Tetragonal KScIrO4 from first principles

KScIrO4 was built from KLaIrO4 (I4mm; itself made from Sr2IrO4 by substitution) by replacing La by Sc.

The geometry is from PBEsol (VASP, 520 eV cutoff) under symmetry constraints. Values from the machine-learned potential SevenNet-l3i5 follow a separate relaxation.

Computing times, on virtual CPUs of a shared server
Method | k-points | One run
PBEsol (VASP) | 10×10×10 | 88 s on 2 CPUs
r2SCAN (VASP) | 10×10×10 | 2.1 min on 4 CPUs
SevenNet-l3i5 | n/a | under 1 s on 1 CPU
One run is the wall time to compute the 7-atom cell from scratch, at fixed geometry with those k-points, plus any analysis of its bands, orbitals and charges, which differs between methods.

A machine-learned potential finds that this structure, once disturbed, distorts and gains at least 136 meV per atom. The density of states is a broadened average over interpolated bands, and can be 20% or more from the value at the Fermi level itself.

The crystal is tetragonal, I4mm (No. 107), with a = 3.845 Å, c = 11.722 Å. Its sites are O 4b (0, 1/2, 0.4752), 2a (0, 0, 0.1908), 2a (0, 0, 0.8448); K 2a (0, 0, 0.6481); Sc 2a (0, 0, 0.3547); Ir 2a (0, 0, 0.0113).

Method | Formation energy (eV/atom) | Volume per atom (Å³) | Density of states at E_F (states/eV per atom)
PBEsol | −1.681 | 12.38 | 0.66
SevenNet-l3i5 | −1.598 | 13.04 | n/a

It has no band gap in PBEsol, and the states at the Fermi level are mainly Ir d and O p.

At 0 K, SevenNet-l3i5 finds it unstable, with imaginary vibration at the zone centre (down to 204i cm⁻¹).